Relaxed structures: In5Ga3Se7S

Biaxial strain was applied to In5Ga3Se7S in the (0001) plane. Positive strain is tensile. Indices refer to the conventional cell of the ordered crystal (P3m1). The atoms and the rest of the lattice relaxed, so that the only stress is the imposed one.

In5Ga3Se7S (P3m1), +0.8% biaxial strain in the (0001) plane, relaxed in HSE06+D3 (VASP):
{"group": "P3m1", "cell": {"a": 3.929, "c": 33.676}, "sites": [["Ga", "1b", "1/3", "2/3", 0.0771], ["Ga", "1c", "2/3", "1/3", 0.8385], ["Ga", "1c", "2/3", "1/3", 0.9116], ["In", "1b", "1/3", "2/3", 0.155], ["In", "1b", "1/3", "2/3", 0.5915], ["In", "1b", "1/3", "2/3", 0.6741], ["In", "1c", "2/3", "1/3", 0.3319], ["In", "1c", "2/3", "1/3", 0.4145], ["S", "1b", "1/3", "2/3", 0.8119], ["Se", "1b", "1/3", "2/3", 0.2931], ["Se", "1b", "1/3", "2/3", 0.4533], ["Se", "1b", "1/3", "2/3", 0.9434], ["Se", "1c", "2/3", "1/3", 0.0449], ["Se", "1c", "2/3", "1/3", 0.1936], ["Se", "1c", "2/3", "1/3", 0.5527], ["Se", "1c", "2/3", "1/3", 0.7128]]}

In5Ga3Se7S (P3m1), +0.8% biaxial strain in the (0001) plane, relaxed in rev-vdW-DF2 (VASP):
{"group": "P3m1", "cell": {"a": 3.958, "c": 32.964}, "sites": [["Ga", "1b", "1/3", "2/3", 0.0755], ["Ga", "1c", "2/3", "1/3", 0.8377], ["Ga", "1c", "2/3", "1/3", 0.9125], ["In", "1b", "1/3", "2/3", 0.1554], ["In", "1b", "1/3", "2/3", 0.5908], ["In", "1b", "1/3", "2/3", 0.6758], ["In", "1c", "2/3", "1/3", 0.3306], ["In", "1c", "2/3", "1/3", 0.4156], ["S", "1b", "1/3", "2/3", 0.8099], ["Se", "1b", "1/3", "2/3", 0.2898], ["Se", "1b", "1/3", "2/3", 0.4563], ["Se", "1b", "1/3", "2/3", 0.9459], ["Se", "1c", "2/3", "1/3", 0.0417], ["Se", "1c", "2/3", "1/3", 0.196], ["Se", "1c", "2/3", "1/3", 0.5501], ["Se", "1c", "2/3", "1/3", 0.7164]]}

In5Ga3Se7S (P3m1), +0.8% biaxial strain in the (0001) plane, relaxed in r2SCAN+D3(BJ) (VASP):
{"group": "P3m1", "cell": {"a": 3.925, "c": 33.032}, "sites": [["Ga", "1b", "1/3", "2/3", 0.0758], ["Ga", "1c", "2/3", "1/3", 0.838], ["Ga", "1c", "2/3", "1/3", 0.9119], ["In", "1b", "1/3", "2/3", 0.1549], ["In", "1b", "1/3", "2/3", 0.5914], ["In", "1b", "1/3", "2/3", 0.6756], ["In", "1c", "2/3", "1/3", 0.331], ["In", "1c", "2/3", "1/3", 0.4152], ["S", "1b", "1/3", "2/3", 0.8109], ["Se", "1b", "1/3", "2/3", 0.2911], ["Se", "1b", "1/3", "2/3", 0.4552], ["Se", "1b", "1/3", "2/3", 0.9445], ["Se", "1c", "2/3", "1/3", 0.0428], ["Se", "1c", "2/3", "1/3", 0.1947], ["Se", "1c", "2/3", "1/3", 0.5514], ["Se", "1c", "2/3", "1/3", 0.7155]]}

In5Ga3Se7S (P3m1), +1.6% biaxial strain in the (0001) plane, relaxed in HSE06+D3 (VASP):
{"group": "P3m1", "cell": {"a": 3.96, "c": 33.466}, "sites": [["Ga", "1b", "1/3", "2/3", 0.0767], ["Ga", "1c", "2/3", "1/3", 0.8381], ["Ga", "1c", "2/3", "1/3", 0.9117], ["In", "1b", "1/3", "2/3", 0.1552], ["In", "1b", "1/3", "2/3", 0.5914], ["In", "1b", "1/3", "2/3", 0.6746], ["In", "1c", "2/3", "1/3", 0.3316], ["In", "1c", "2/3", "1/3", 0.4148], ["S", "1b", "1/3", "2/3", 0.8119], ["Se", "1b", "1/3", "2/3", 0.2932], ["Se", "1b", "1/3", "2/3", 0.4533], ["Se", "1b", "1/3", "2/3", 0.9433], ["Se", "1c", "2/3", "1/3", 0.0447], ["Se", "1c", "2/3", "1/3", 0.1935], ["Se", "1c", "2/3", "1/3", 0.5529], ["Se", "1c", "2/3", "1/3", 0.713]]}

In5Ga3Se7S (P3m1), +1.6% biaxial strain in the (0001) plane, relaxed in rev-vdW-DF2 (VASP):
{"group": "P3m1", "cell": {"a": 3.989, "c": 32.783}, "sites": [["Ga", "1b", "1/3", "2/3", 0.0753], ["Ga", "1c", "2/3", "1/3", 0.8372], ["Ga", "1c", "2/3", "1/3", 0.9126], ["In", "1b", "1/3", "2/3", 0.1558], ["In", "1b", "1/3", "2/3", 0.5906], ["In", "1b", "1/3", "2/3", 0.676], ["In", "1c", "2/3", "1/3", 0.3304], ["In", "1c", "2/3", "1/3", 0.4158], ["S", "1b", "1/3", "2/3", 0.8099], ["Se", "1b", "1/3", "2/3", 0.2899], ["Se", "1b", "1/3", "2/3", 0.4562], ["Se", "1b", "1/3", "2/3", 0.9458], ["Se", "1c", "2/3", "1/3", 0.0418], ["Se", "1c", "2/3", "1/3", 0.1961], ["Se", "1c", "2/3", "1/3", 0.5501], ["Se", "1c", "2/3", "1/3", 0.7163]]}

In5Ga3Se7S (P3m1), +1.6% biaxial strain in the (0001) plane, relaxed in r2SCAN+D3(BJ) (VASP):
{"group": "P3m1", "cell": {"a": 3.956, "c": 32.85}, "sites": [["Ga", "1b", "1/3", "2/3", 0.0755], ["Ga", "1c", "2/3", "1/3", 0.8376], ["Ga", "1c", "2/3", "1/3", 0.912], ["In", "1b", "1/3", "2/3", 0.1551], ["In", "1b", "1/3", "2/3", 0.5913], ["In", "1b", "1/3", "2/3", 0.676], ["In", "1c", "2/3", "1/3", 0.3308], ["In", "1c", "2/3", "1/3", 0.4155], ["S", "1b", "1/3", "2/3", 0.8109], ["Se", "1b", "1/3", "2/3", 0.2912], ["Se", "1b", "1/3", "2/3", 0.4551], ["Se", "1b", "1/3", "2/3", 0.9444], ["Se", "1c", "2/3", "1/3", 0.0428], ["Se", "1c", "2/3", "1/3", 0.1946], ["Se", "1c", "2/3", "1/3", 0.5516], ["Se", "1c", "2/3", "1/3", 0.7155]]}

In5Ga3Se7S (P3m1), +2.4% biaxial strain in the (0001) plane, relaxed in HSE06+D3 (VASP):
{"group": "P3m1", "cell": {"a": 3.991, "c": 33.303}, "sites": [["Ga", "1b", "1/3", "2/3", 0.0764], ["Ga", "1c", "2/3", "1/3", 0.8375], ["Ga", "1c", "2/3", "1/3", 0.9115], ["In", "1b", "1/3", "2/3", 0.1553], ["In", "1b", "1/3", "2/3", 0.5914], ["In", "1b", "1/3", "2/3", 0.6751], ["In", "1c", "2/3", "1/3", 0.3316], ["In", "1c", "2/3", "1/3", 0.4153], ["S", "1b", "1/3", "2/3", 0.8117], ["Se", "1b", "1/3", "2/3", 0.2935], ["Se", "1b", "1/3", "2/3", 0.4534], ["Se", "1b", "1/3", "2/3", 0.9428], ["Se", "1c", "2/3", "1/3", 0.0447], ["Se", "1c", "2/3", "1/3", 0.1933], ["Se", "1c", "2/3", "1/3", 0.5533], ["Se", "1c", "2/3", "1/3", 0.7131]]}

In5Ga3Se7S (P3m1), +2.4% biaxial strain in the (0001) plane, relaxed in rev-vdW-DF2 (VASP):
{"group": "P3m1", "cell": {"a": 4.021, "c": 32.594}, "sites": [["Ga", "1b", "1/3", "2/3", 0.075], ["Ga", "1c", "2/3", "1/3", 0.8367], ["Ga", "1c", "2/3", "1/3", 0.9126], ["In", "1b", "1/3", "2/3", 0.1561], ["In", "1b", "1/3", "2/3", 0.5904], ["In", "1b", "1/3", "2/3", 0.6765], ["In", "1c", "2/3", "1/3", 0.3302], ["In", "1c", "2/3", "1/3", 0.4162], ["S", "1b", "1/3", "2/3", 0.8098], ["Se", "1b", "1/3", "2/3", 0.2901], ["Se", "1b", "1/3", "2/3", 0.4563], ["Se", "1b", "1/3", "2/3", 0.9456], ["Se", "1c", "2/3", "1/3", 0.0418], ["Se", "1c", "2/3", "1/3", 0.196], ["Se", "1c", "2/3", "1/3", 0.5503], ["Se", "1c", "2/3", "1/3", 0.7164]]}

In5Ga3Se7S (P3m1), +2.4% biaxial strain in the (0001) plane, relaxed in r2SCAN+D3(BJ) (VASP):
{"group": "P3m1", "cell": {"a": 3.987, "c": 32.687}, "sites": [["Ga", "1b", "1/3", "2/3", 0.0754], ["Ga", "1c", "2/3", "1/3", 0.8372], ["Ga", "1c", "2/3", "1/3", 0.9121], ["In", "1b", "1/3", "2/3", 0.1554], ["In", "1b", "1/3", "2/3", 0.5911], ["In", "1b", "1/3", "2/3", 0.6763], ["In", "1c", "2/3", "1/3", 0.3306], ["In", "1c", "2/3", "1/3", 0.4158], ["S", "1b", "1/3", "2/3", 0.8109], ["Se", "1b", "1/3", "2/3", 0.2913], ["Se", "1b", "1/3", "2/3", 0.455], ["Se", "1b", "1/3", "2/3", 0.9441], ["Se", "1c", "2/3", "1/3", 0.0429], ["Se", "1c", "2/3", "1/3", 0.1946], ["Se", "1c", "2/3", "1/3", 0.5518], ["Se", "1c", "2/3", "1/3", 0.7155]]}

In5Ga3Se7S (P3m1), +2.4% biaxial strain in the (0001) plane, other dimensions held, relaxed in HSE06+D3 (VASP):
{"group": "P3m1", "cell": {"a": 3.991, "c": 33.736}, "sites": [["Ga", "1b", "1/3", "2/3", 0.0773], ["Ga", "1c", "2/3", "1/3", 0.8384], ["Ga", "1c", "2/3", "1/3", 0.9116], ["In", "1b", "1/3", "2/3", 0.1553], ["In", "1b", "1/3", "2/3", 0.5911], ["In", "1b", "1/3", "2/3", 0.6738], ["In", "1c", "2/3", "1/3", 0.3321], ["In", "1c", "2/3", "1/3", 0.4147], ["S", "1b", "1/3", "2/3", 0.8128], ["Se", "1b", "1/3", "2/3", 0.2944], ["Se", "1b", "1/3", "2/3", 0.4524], ["Se", "1b", "1/3", "2/3", 0.9426], ["Se", "1c", "2/3", "1/3", 0.0459], ["Se", "1c", "2/3", "1/3", 0.1928], ["Se", "1c", "2/3", "1/3", 0.5534], ["Se", "1c", "2/3", "1/3", 0.7114]]}

In5Ga3Se7S (P3m1), +2.4% biaxial strain in the (0001) plane, other dimensions held, relaxed in rev-vdW-DF2 (VASP):
{"group": "P3m1", "cell": {"a": 4.021, "c": 33.138}, "sites": [["Ga", "1b", "1/3", "2/3", 0.0759], ["Ga", "1c", "2/3", "1/3", 0.8376], ["Ga", "1c", "2/3", "1/3", 0.9124], ["In", "1b", "1/3", "2/3", 0.1558], ["In", "1b", "1/3", "2/3", 0.5906], ["In", "1b", "1/3", "2/3", 0.6755], ["In", "1c", "2/3", "1/3", 0.3307], ["In", "1c", "2/3", "1/3", 0.4155], ["S", "1b", "1/3", "2/3", 0.8109], ["Se", "1b", "1/3", "2/3", 0.291], ["Se", "1b", "1/3", "2/3", 0.4551], ["Se", "1b", "1/3", "2/3", 0.9449], ["Se", "1c", "2/3", "1/3", 0.043], ["Se", "1c", "2/3", "1/3", 0.1953], ["Se", "1c", "2/3", "1/3", 0.5509], ["Se", "1c", "2/3", "1/3", 0.7149]]}

In5Ga3Se7S (P3m1), +2.4% biaxial strain in the (0001) plane, other dimensions held, relaxed in r2SCAN+D3(BJ) (VASP):
{"group": "P3m1", "cell": {"a": 3.987, "c": 33.207}, "sites": [["Ga", "1b", "1/3", "2/3", 0.0763], ["Ga", "1c", "2/3", "1/3", 0.8379], ["Ga", "1c", "2/3", "1/3", 0.9117], ["In", "1b", "1/3", "2/3", 0.1553], ["In", "1b", "1/3", "2/3", 0.5913], ["In", "1b", "1/3", "2/3", 0.6753], ["In", "1c", "2/3", "1/3", 0.3311], ["In", "1c", "2/3", "1/3", 0.4151], ["S", "1b", "1/3", "2/3", 0.8118], ["Se", "1b", "1/3", "2/3", 0.2922], ["Se", "1b", "1/3", "2/3", 0.4539], ["Se", "1b", "1/3", "2/3", 0.9434], ["Se", "1c", "2/3", "1/3", 0.0442], ["Se", "1c", "2/3", "1/3", 0.1939], ["Se", "1c", "2/3", "1/3", 0.5524], ["Se", "1c", "2/3", "1/3", 0.7141]]}
